Crystal record: LaZn2Ga3 (P6/mmm)

This crystal was derived from LaCu2Ga3 (P6/mmm) by replacing Cu by Zn.

Method
Our DFT code relaxed the cell in r2SCAN, with our DFT code's soft PAW datasets, plane waves to 500 eV, Gaussian smearing of 0.1 eV. A copy was also relaxed with the hybrid HSE06 (our DFT code).

Computing times, on virtual CPUs of a shared AMD EPYC server
Method | k-points | One run
r2SCAN (our DFT code) | 8×8×9 | 30 s on 1 CPU
LAK (VASP) | 8×8×9 | not given
OFR2 (VASP) | 8×8×9 | not given
HSE06 (our DFT code) | 7×7×7 | 37 s on 4 CPUs
One run is the wall time to compute the 6-atom cell from scratch, at fixed geometry with those k-points, plus any analysis of its bands, orbitals and charges, which differs between methods.

The plasma energy is the unscreened one, from the bands' slopes on the Fermi surface, which was sampled on a fine grid of its own, and not on the k-mesh. It is not the plasmon's energy, which is shifted by transitions between bands. Among metals that have been measured, Drude fits to optical data mostly come within 10% of such values for simple and noble metals. They are up to about 40% lower for transition metals and their compounds, and lower still for strongly correlated ones. The mean over directions is a root mean square. The resistivity is only the part that phonons cause in a perfect, ordered crystal, by the Boltzmann equation with harmonic phonons and no thermal expansion. In tests, half of 74 compounds measured 1.1 to 2 times r2SCAN's value, or 1.2 to 2.1 times PBEsol's, in part from their defects. A quarter measured more, carbides often several times as much, and a few about a third less than was computed. The mean over directions is the inverse of the mean conductivity, and is near a polycrystal's value. HSE06 tends to make a metal's bands too wide and its moments too large, so a GGA is often nearer to measurement.

Structure
The crystal is hexagonal (P6/mmm). Its primitive cell in POSCAR format:
LaZn2Ga3
1.0
5.6299 0 0
-2.815 4.8756 0
0 0 4.1295
Zn Ga La
2 3 1
Direct
0.3333 0.6667 0
0.6667 0.3333 0
0.5 0 0.5
0.5 0.5 0.5
0 0.5 0.5
0 0 0

Properties
Property | r2SCAN | HSE06
Formation energy (eV/atom) | −0.365 | −0.369
Volume per atom (Å³) | 18.89 | 19.37
Resistivity from phonons at 300 K (mean over directions), in μΩ cm | 18.1 | n/a
Drude plasma energy (mean over directions), in eV | 6.21 | n/a

It has no band gap in r2SCAN. It has none in HSE06 either. BLYP in the program Quantum ESPRESSO disagrees on the volume per atom, giving 21.12 Å³.

Stability
At 0 K, r2SCAN finds no imaginary vibration in a supercell of 72 atoms, though the machine-learned potential MACE-MPA-0 finds a vibration that is very soft or unstable.